Relaxed structures: Ba2MnTeO6

In Ba2MnTeO6, a fraction x of the Ba atoms was replaced by Sr. Every composition used one cell of 10 atoms with 2 of these sites, and the atoms and the lattice relaxed.

Ba2MnTeO6 (Fm-3m), spin-polarized, not the ground state, relaxed in BEEF-vdW (VASP):
{"group": "Fm-3m", "cell": {"a": 8.325}, "sites": [["Ba", "8c", 0.25, 0.25, 0.25], ["Mn", "4a", 0, 0, 0], ["O", "24e", 0, 0, 0.2627], ["Te", "4b", 0, 0, 0.5]]}

Ba2MnTeO6 (Fm-3m), spin-polarized, not the ground state, relaxed in HSE12s (our DFT code):
{"group": "Fm-3m", "cell": {"a": 8.187}, "sites": [["Ba", "8c", 0.25, 0.25, 0.25], ["Mn", "4a", 0, 0, 0], ["O", "24e", 0, 0, 0.2663], ["Te", "4b", 0, 0, 0.5]]}

BaSrMnTeO6 (F-43m), spin-polarized, not the ground state, relaxed in PBEsol (our DFT code):
{"group": "F-43m", "cell": {"a": 8.088}, "sites": [["Ba", "4d", 0.25, 0.25, 0.75], ["Mn", "4a", 0, 0, 0], ["O", "24f", 0, 0, 0.2576], ["Sr", "4c", 0.25, 0.25, 0.25], ["Te", "4b", 0, 0, 0.5]]}

BaSrMnTeO6 (F-43m), spin-polarized, not the ground state, relaxed in r2SCAN (our DFT code):
{"group": "F-43m", "cell": {"a": 8.136}, "sites": [["Ba", "4c", 0.25, 0.25, 0.25], ["Mn", "4a", 0, 0, 0], ["O", "24f", 0, 0, 0.2622], ["Sr", "4d", 0.25, 0.25, 0.75], ["Te", "4b", 0, 0, 0.5]]}

BaSrMnTeO6 (F-43m), spin-polarized, not the ground state, relaxed in BEEF-vdW (VASP):
{"group": "F-43m", "cell": {"a": 8.245}, "sites": [["Ba", "4d", 0.25, 0.25, 0.75], ["Mn", "4a", 0, 0, 0], ["O", "24f", 0, 0, 0.2616], ["Sr", "4c", 0.25, 0.25, 0.25], ["Te", "4b", 0, 0, 0.5]]}

BaSrMnTeO6 (F-43m), spin-polarized, not the ground state, relaxed in HSE12s (our DFT code):
{"group": "F-43m", "cell": {"a": 8.101}, "sites": [["Ba", "4c", 0.25, 0.25, 0.25], ["Mn", "4a", 0, 0, 0], ["O", "24f", 0, 0, 0.265], ["Sr", "4d", 0.25, 0.25, 0.75], ["Te", "4b", 0, 0, 0.5]]}

Sr2MnTeO6 (Fm-3m), spin-polarized, not the ground state, unstable to distortion according to a learned potential, relaxed in BEEF-vdW (VASP):
{"group": "Fm-3m", "cell": {"a": 8.158}, "sites": [["Mn", "4a", 0, 0, 0], ["O", "24e", 0, 0, 0.2604], ["Sr", "8c", 0.25, 0.25, 0.25], ["Te", "4b", 0, 0, 0.5]]}

Sr2MnTeO6 (Fm-3m), spin-polarized, not the ground state, unstable to distortion according to a learned potential, relaxed in HSE12s (our DFT code):
{"group": "Fm-3m", "cell": {"a": 8.009}, "sites": [["Mn", "4a", 0, 0, 0], ["O", "24e", 0, 0, 0.2636], ["Sr", "8c", 0.25, 0.25, 0.25], ["Te", "4b", 0, 0, 0.5]]}
